SmPt2Al3 (P6/mmm)

SmPt2Al3 was derived from SmPd2Al3 (P6/mmm) by replacing Pd by Pt.

Structure relaxed by PBEsol in the program VASP. Relaxed separately: the machine-learned potential PET-OMat-S.

Computing times, on virtual CPUs of a shared Intel Xeon server
Method | k-points | One run
PBEsol (VASP) | 8×8×9 | 1.9 min on 4 CPUs
PET-OMat-S | n/a | under 1 s on 1 CPU
One run is the wall time to compute the 6-atom cell from scratch, at fixed geometry with those k-points, plus any analysis of its bands, orbitals and charges, which differs between methods.

PBEsol: Without U the 4f levels lie too near the Fermi level. The density of states is a broadened average over interpolated bands, and can be 20% or more from the value at the Fermi level itself. The spins were started parallel, and another order may lie lower.

The crystal is hexagonal (P6/mmm). Its primitive cell in fractional coordinates:
a, b, c = 5.452, 5.452, 4.142 Å; α, β, γ = 90°, 90°, 120°
Al 0.5 0 0.5
Al 0.5 0.5 0.5
Al 0 0.5 0.5
Pt 0.3333 0.6667 0
Pt 0.6667 0.3333 0
Sm 0 0 0

At 0 K, PET-OMat-S finds no imaginary vibration in a supercell of 48 atoms.

Property | PBEsol | PET-OMat-S
Formation energy (eV/atom) | −0.924 | −0.993
Spin moment per atom (μB) | 0.96 | n/a
Volume per atom (Å³) | 17.77 | 18.12
Bulk modulus (GPa) | n/a | 123
Density of states at E_F (states/eV per atom) | 2.01 | n/a

It has no band gap in PBEsol, and the states at the Fermi level are mainly Sm f.